Ho2YCo2Si3 (Cmcm)

The starting structure is that of Y3Pd2Si3 (Cmcm), with the Y on one of its sites replaced by Ho, and Pd replaced by Co.

Method
VASP relaxed the atoms and the lattice in PBE, with PBE PAW potentials (Si, Co, Y_sv, Ho_3), a 520 eV cutoff, Gaussian smearing of 0.1 eV and 7×7×2 k-points along the computed cell's own vectors. The spins are collinear and spin–orbit coupling is left out, so no moment has an orbital part. An atom's moment is the part within a sphere round it, so the atoms' moments needn't add up to the cell's.

Computing times, on virtual CPUs of a shared Intel Xeon server
Method | k-points | Work | Runs | Total CPU time
PBE (VASP) | 7×7×2 | 1 cell of 16 atoms, relaxed | 6 | 4.4 h
A total includes any relaxation, mostly from another method's geometry, and further runs for band edges, spin states, other properties or references, whose cells and meshes can differ.

The 4f electrons of Ho are frozen in the core, as in Ho³⁺, so no computed moment includes theirs. By Hund's rules the free ion has 10 μB, from spin and orbit together, and a crystal's field can lower that. The PBE formation energy is against the pure elements, each relaxed by the same method, and has no fitted corrections. In a test on known compounds, such values lay typically 0.05 eV per atom from measured enthalpies, and over 0.18 in one case of ten. It doesn't show whether the crystal is stable against other compounds.

Structure
The crystal is orthorhombic (Cmcm). Its 16-atom cell in JSON:
{"lattice_angstrom": [[2.0394, -5.2015, 0.0], [2.0394, 5.2015, 0.0], [0.0, 0.0, 13.5583]], "species": ["Si", "Si", "Si", "Si", "Si", "Si", "Co", "Co", "Co", "Co", "Y", "Y", "Ho", "Ho", "Ho", "Ho"], "fractional": [[0.3323, 0.6677, 0.25], [0.6677, 0.3323, 0.75], [0.381, 0.619, 0.5403], [0.619, 0.381, 0.4597], [0.619, 0.381, 0.0403], [0.381, 0.619, 0.9597], [0.7847, 0.2153, 0.5784], [0.2153, 0.7847, 0.4216], [0.2153, 0.7847, 0.0784], [0.7847, 0.2153, 0.9216], [0.3618, 0.6382, 0.75], [0.6382, 0.3618, 0.25], [0.9186, 0.0814, 0.3883], [0.0814, 0.9186, 0.6117], [0.9186, 0.0814, 0.1117], [0.0814, 0.9186, 0.8883]]}

Spin moments in μB, without the 4f electrons of Ho, in the same order of atoms:
PBE: 0.00 0.00 0.00 0.00 0.00 0.00 0.00 0.00 0.00 0.00 0.00 0.00 0.00 0.00 0.00 0.00

Results
Property | Method and value
Net spin moment of the 16-atom cell, without the 4f electrons of Ho | PBE gives 0.02 μB
Formation energy | PBE gives −0.758 eV/atom
Volume | PBE gives 17.98 Å³ per atom

In PBE the state given has no atom with a moment of 0.1 μB or more, and no gap or one of under 0.1 eV. Its spins started with sizes of 2.5 μB on Co. The crystal was first relaxed from a start with parallel spins, and two other patterns of signs were then tried at that geometry. Both ended with much the same moments as the first. An order that wasn't tried may lie lower. The relaxation kept the symmetry of the atoms and their starting spins. Any distortions of under 0.02 Å were then averaged out.